Crystal record: Ta2Nb2CuAgAl10 (I4/mmm)

This crystal was modelled from TaNbAgAl5 (P4/mmm; itself made from TaNbAl6 by substitution) by replacing 50% of the Ag by Cu in an ordered pattern.

The geometry is from PBE (GPAW, 550 eV cutoff) under symmetry constraints. Values from the machine-learned potential PET-MAD-S 1.6 follow a separate relaxation.

Computing times, on virtual CPUs of a shared server
Method | k-points | One run
PBE (GPAW) | 5×5×5 | 2.5 min on 8 CPUs
r2SCAN (VASP) | 5×5×5 | not given
PET-MAD-S 1.6 | n/a | under 1 s on 1 CPU
One run is the wall time to compute the 16-atom cell from scratch, at fixed geometry with those k-points, plus any analysis of its bands, orbitals and charges, which differs between methods.

The density of states is a broadened average over interpolated bands, and can be 20% or more from the value at the Fermi level itself. The k-mesh alone can make changes of about 3% in the density of states, so its trend here is hardly resolved.

The crystal is tetragonal (I4/mmm). Its primitive cell in fractional coordinates:
a, b, c = 5.484, 5.484, 9.479 Å; α, β, γ = 106.81°, 106.81°, 90°
Al 0 0.5 0
Al 0.5 0 0
Al 0.3759 0.8806 0.2565
Al 0.8806 0.3759 0.2565
Al 0.1241 0.1241 0.7435
Al 0.6194 0.6194 0.7435
Al 0.8806 0.8806 0.2565
Al 0.3759 0.3759 0.2565
Al 0.6194 0.1241 0.7435
Al 0.1241 0.6194 0.7435
Nb 0.9995 0.9995 0.999
Nb 0.5005 0.5005 0.001
Cu 0.25 0.25 0.5
Ag 0.75 0.75 0.5
Ta 0.25 0.75 0.5
Ta 0.75 0.25 0.5

Formation energy (eV/atom): PBE gives −0.184, PET-MAD-S 1.6 gives −0.252
Volume per atom (Å³): PBE gives 16.26, PET-MAD-S 1.6 gives 15.79
Bulk modulus (GPa): PET-MAD-S 1.6 gives 133
Density of states within 0.4 eV of E_F (states/eV per atom): PBE gives 0.56

It has no band gap in PBE, and the states at the Fermi level are mainly Ta d and Nb d.

At 0 K, PET-MAD-S 1.6 finds a vibration that is very soft or unstable. Its PBE energy of mixing from TaNbAgAl5 and TaNbCuAl5 in the P4/mmm structure is +4 meV/atom.